Relaxed structures: Ga2Al3Sb5

One point defect at a time was put into Ga2Al3Sb5: Al vacancy (site 2 of 3); Al-on-Ga antisite (site 2 of 2); Sb vacancy (site 4 of 5). The perfect cell has 30 atoms. Its lattice was held, and the atoms relaxed.

A neutral Al vacancy (site 2 of 3) in Ga2Al3Sb5 (Cm), 30-atom cell, spin-polarized, relaxed in PBE (VASP):
29
Lattice="7.2989 -6.6121 -0.0041 7.2989 6.6121 -0.0041 -5.3135 0 9.3777" pbc="T T T"
Al 7.343 -2.266 0.045
Al 0.044 0.062 0.049
Al 7.197 2.204 0.002
Sb 8.29 -4.408 1.45
Sb 7.946 0.005 1.405
Sb 7.946 4.403 1.405
Al 3.312 -2.152 1.881
Al 10.611 -0.052 1.877
Sb 3.919 0.194 3.138
Sb 3.919 4.214 3.138
Sb 4.001 -4.408 3.263
Ga 6.685 -4.408 3.65
Ga 6.54 -0.005 3.743
Ga 6.54 4.413 3.743
Sb 7.291 2.204 5.132
Sb 7.28 -2.23 5.157
Sb -0.019 0.026 5.161
Al 2.67 -4.408 5.635
Al 2.666 -0.001 5.553
Al 2.666 4.409 5.553
Sb 3.344 -2.19 7.031
Sb -3.955 -0.014 7.035
Sb 3.269 2.204 7.021
Ga 5.939 2.204 7.489
Ga 6.001 -2.274 7.558
Ga -1.298 0.07 7.562
Sb -0.645 -2.215 8.906
Sb 6.654 0.011 8.902
Sb -0.822 2.204 9.163

A neutral Al-on-Ga antisite (site 2 of 2) in Ga2Al3Sb5 (Cm), 30-atom cell, relaxed in PBE (VASP):
30
Lattice="7.2989 -6.6121 -0.0041 7.2989 6.6121 -0.0041 -5.3135 0 9.3777" pbc="T T T"
Al 7.296 -2.204 0.001
Al 0 0.002 0.005
Al 7.299 2.203 0.001
Sb 7.959 -4.408 1.407
Sb 7.959 0 1.407
Sb 7.956 4.408 1.407
Al 3.317 -2.204 1.872
Al 10.619 0.001 1.869
Al 3.32 2.203 1.873
Sb 3.981 -4.407 3.276
Sb 3.981 -0.001 3.276
Sb 3.984 4.408 3.275
Ga 6.632 -4.408 3.75
Ga 6.632 0 3.75
Ga 6.632 4.408 3.754
Sb 7.296 -2.204 5.149
Sb -0.005 0.001 5.155
Sb 7.294 2.203 5.151
Al 2.655 -4.408 5.624
Al 2.655 0 5.624
Al 2.657 4.408 5.622
Sb 3.311 -2.204 7.031
Sb -3.985 0 7.034
Sb 3.313 2.204 7.03
Al 5.967 -2.204 7.493
Ga -1.331 -0.003 7.496
Ga 5.968 2.207 7.491
Sb -0.672 -2.204 8.9
Sb 6.63 0.003 8.896
Sb -0.669 2.201 8.9

A neutral Sb vacancy (site 4 of 5) in Ga2Al3Sb5 (Cm), 30-atom cell, relaxed in PBE (VASP):
29
Lattice="7.2989 -6.6121 -0.0041 7.2989 6.6121 -0.0041 -5.3135 0 9.3777" pbc="T T T"
Al 7.322 -2.199 0.041
Al 0.023 -0.005 0.045
Sb 7.913 0.165 1.205
Sb 7.913 4.243 1.205
Sb 8 -4.408 1.432
Al 3.4 2.204 1.893
Al 3.214 -2.16 1.961
Al 10.513 -0.044 1.957
Sb 3.976 -4.408 3.266
Sb 3.886 0.053 3.471
Sb 3.886 4.355 3.471
Ga 6.594 0.016 3.631
Ga 6.594 4.392 3.631
Ga 6.64 -4.408 3.778
Sb 7.325 -2.183 5.128
Sb 0.026 -0.021 5.132
Sb 7.281 2.204 5.098
Al 2.655 -4.408 5.612
Al 2.602 0.271 5.995
Al 2.602 4.138 5.995
Sb 3.259 -2.173 7.039
Sb 10.558 -0.031 7.035
Ga 5.916 -2.234 7.435
Ga -1.383 0.03 7.439
Ga 6.409 2.204 7.641
Al 2.17 2.204 8.525
Sb -0.584 2.204 8.833
Sb -0.695 -2.104 8.984
Sb 6.604 -0.1 8.98
